Crystal record: TaSnS4 (P2/m)

This crystal was derived from TaSnSe4 (P2/m; itself made from SnSe2 by substitution) by replacing Se by S.

Method
The DFT code relaxed the cell in PBE+D3(BJ), with the DFT code's soft PAW datasets, plane waves to 420 eV, Gaussian smearing of 0.1 eV.

Computing times, on virtual CPUs of a shared Intel Xeon (Granite Rapids) server
Method | k-points | One run
PBE+D3(BJ) | 7×11×6 | 2.1 min on 1 CPU
r2SCAN+D3(BJ) | 7×11×6 | 2.2 min on 1 CPU
One run is the wall time to compute the 6-atom cell from scratch, at fixed geometry with those k-points, plus any analysis of its bands, orbitals and charges, which differs between methods.

The density of states is a broadened average over interpolated bands, and can be 20% or more from the value at the Fermi level itself. The formation energy's elemental references include the S8 molecule.

Structure
The crystal is monoclinic (P2/m). Its primitive cell in POSCAR format:
TaSnS4
1.0
-0.1113 0 -5.6389
0 3.5138 0
6.4696 0 -0.0175
S Sn Ta
4 1 1
Direct
0.2539 0.5 0.8476
0.7436 0 0.6896
0.2564 0 0.3104
0.7461 0.5 0.1524
0 0.5 0.5
0 0 0

Properties
Formation energy (eV/atom): PBE+D3(BJ) gives −0.802
Volume per atom (Å³): PBE+D3(BJ) gives 21.37
Density of states at E_F (states/eV per atom): PBE+D3(BJ) gives 0.49

It has no band gap in PBE+D3(BJ), and the states at the Fermi level are mainly Ta d and S p.